Relaxed structures: Rb3FeF6

In Rb3FeF6, every Fe atom was replaced by Ti, Mn or Co. Each began in the structure of Rb3FeF6, and the atoms and the lattice relaxed within its symmetry.

Rb3FeF6 (I4/mmm), spin-polarized, unstable to distortion according to a learned potential, relaxed in PBEsol (VASP):
{"group": "I4/mmm", "cell": {"a": 6.432, "c": 9.409}, "sites": [["F", "4e", 0, 0, 0.2157], ["F", "8i", 0, 0.2972, 0], ["Fe", "2a", 0, 0, 0], ["Rb", "2b", 0, 0, 0.5], ["Rb", "4d", 0, 0.5, 0.25]]}

Rb3TiF6 (I4/mmm), spin-polarized, unstable to distortion according to a learned potential, relaxed in PBEsol (VASP):
{"group": "I4/mmm", "cell": {"a": 6.514, "c": 9.413}, "sites": [["F", "4e", 0, 0, 0.2178], ["F", "8i", 0, 0.2978, 0], ["Rb", "2b", 0, 0, 0.5], ["Rb", "4d", 0, 0.5, 0.25], ["Ti", "2a", 0, 0, 0]]}
